Relaxed structures: Zr3W3Al2C4

In Zr3W3Al2C4, one W atom in 12 (6-fold site) was replaced by Mn or Hf. All runs used one cell of 48 atoms, in which the atoms and the lattice relaxed.

Mn substituting for W (6-fold site) in Zr3W3Al2C4 (P-3m1), 1 in 12, spin-polarized, relaxed in r2SCAN:
{"group": "P-3m1", "cell": {"a": 6.295, "c": 19.19}, "sites": [["Al", "2c", 0, 0, 0.245], ["Al", "6i", 0.0005, 0.5002, 0.2452], ["C", "2d", "1/3", "2/3", 0.0748], ["C", "2d", "1/3", "2/3", 0.4361], ["C", "6i", 0.1648, 0.3295, 0.5621], ["C", "6i", 0.1667, 0.3334, 0.9252], ["Mn", "1b", 0, 0, 0.5], ["W", "2d", "1/3", "2/3", 0.8649], ["W", "3f", 0, 0.5, 0.5], ["W", "6i", 0.1666, 0.3332, 0.1349], ["Zr", "1a", 0, 0, 0], ["Zr", "2d", "1/3", "2/3", 0.6313], ["Zr", "3e", 0, 0.5, 0], ["Zr", "6i", 0.1665, 0.333, 0.3696]]}

Mn substituting for W (6-fold site) in Zr3W3Al2C4 (P-3m1), 1 in 12, spin-polarized, relaxed in PBEsol:
{"group": "P-3m1", "cell": {"a": 6.256, "c": 19.084}, "sites": [["Al", "2c", 0, 0, 0.2455], ["Al", "6i", 0, 0.5, 0.2458], ["C", "2d", "1/3", "2/3", 0.0748], ["C", "2d", "1/3", "2/3", 0.436], ["C", "6i", 0.1638, 0.3276, 0.5618], ["C", "6i", 0.1667, 0.3334, 0.9252], ["Mn", "1b", 0, 0, 0.5], ["W", "2d", "1/3", "2/3", 0.8652], ["W", "3f", 0, 0.5, 0.5], ["W", "6i", 0.1666, 0.3332, 0.1346], ["Zr", "1a", 0, 0, 0], ["Zr", "2d", "1/3", "2/3", 0.6302], ["Zr", "3e", 0, 0.5, 0], ["Zr", "6i", 0.1663, 0.3327, 0.3701]]}

Mn substituting for W (6-fold site) in Zr3W3Al2C4 (P-3m1), 1 in 12, spin-polarized, relaxed in HSE06:
{"group": "P-3m1", "cell": {"a": 6.275, "c": 19.123}, "sites": [["Al", "2c", 0, 0, 0.245], ["Al", "6i", 0.0005, 0.5003, 0.2453], ["C", "2d", "1/3", "2/3", 0.0744], ["C", "2d", "1/3", "2/3", 0.436], ["C", "6i", 0.1655, 0.3311, 0.5626], ["C", "6i", 0.1667, 0.3334, 0.9256], ["Mn", "1b", 0, 0, 0.5], ["W", "2d", "1/3", "2/3", 0.865], ["W", "3f", 0, 0.5, 0.5], ["W", "6i", 0.1666, 0.3332, 0.1348], ["Zr", "1a", 0, 0, 0], ["Zr", "2d", "1/3", "2/3", 0.6309], ["Zr", "3e", 0, 0.5, 0], ["Zr", "6i", 0.1665, 0.333, 0.3701]]}

Hf substituting for W (6-fold site) in Zr3W3Al2C4 (P-3m1), 1 in 12, relaxed in r2SCAN:
{"group": "P-3m1", "cell": {"a": 6.309, "c": 19.292}, "sites": [["Al", "2c", 0, 0, 0.2437], ["Al", "6i", 0.0022, 0.5011, 0.2435], ["C", "2d", "1/3", "2/3", 0.0743], ["C", "2d", "1/3", "2/3", 0.4357], ["C", "6i", 0.1668, 0.3335, 0.9256], ["C", "6i", 0.1697, 0.3395, 0.5661], ["Hf", "1b", 0, 0, 0.5], ["W", "2d", "1/3", "2/3", 0.8657], ["W", "3f", 0, 0.5, 0.5], ["W", "6i", 0.1667, 0.3333, 0.1339], ["Zr", "1a", 0, 0, 0], ["Zr", "2d", "1/3", "2/3", 0.6342], ["Zr", "3e", 0, 0.5, 0], ["Zr", "6i", 0.1673, 0.3346, 0.3676]]}

Hf substituting for W (6-fold site) in Zr3W3Al2C4 (P-3m1), 1 in 12, relaxed in PBEsol:
{"group": "P-3m1", "cell": {"a": 6.27, "c": 19.206}, "sites": [["Al", "2c", 0, 0, 0.2441], ["Al", "6i", 0.0018, 0.5009, 0.2439], ["C", "2d", "1/3", "2/3", 0.0742], ["C", "2d", "1/3", "2/3", 0.4356], ["C", "6i", 0.1667, 0.3335, 0.9258], ["C", "6i", 0.1698, 0.3396, 0.5661], ["Hf", "1b", 0, 0, 0.5], ["W", "2d", "1/3", "2/3", 0.8662], ["W", "3f", 0, 0.5, 0.5], ["W", "6i", 0.1667, 0.3333, 0.1335], ["Zr", "1a", 0, 0, 0], ["Zr", "2d", "1/3", "2/3", 0.634], ["Zr", "3e", 0, 0.5, 0], ["Zr", "6i", 0.1673, 0.3346, 0.3679]]}

Hf substituting for W (6-fold site) in Zr3W3Al2C4 (P-3m1), 1 in 12, relaxed in HSE06:
{"group": "P-3m1", "cell": {"a": 6.28, "c": 19.249}, "sites": [["Al", "2c", 0, 0, 0.2439], ["Al", "6i", 0.0021, 0.5011, 0.2437], ["C", "2d", "1/3", "2/3", 0.0738], ["C", "2d", "1/3", "2/3", 0.4357], ["C", "6i", 0.1668, 0.3335, 0.9262], ["C", "6i", 0.1698, 0.3397, 0.5662], ["Hf", "1b", 0, 0, 0.5], ["W", "2d", "1/3", "2/3", 0.8658], ["W", "3f", 0, 0.5, 0.5], ["W", "6i", 0.1667, 0.3333, 0.1339], ["Zr", "1a", 0, 0, 0], ["Zr", "2d", "1/3", "2/3", 0.6337], ["Zr", "3e", 0, 0.5, 0], ["Zr", "6i", 0.1673, 0.3347, 0.3682]]}
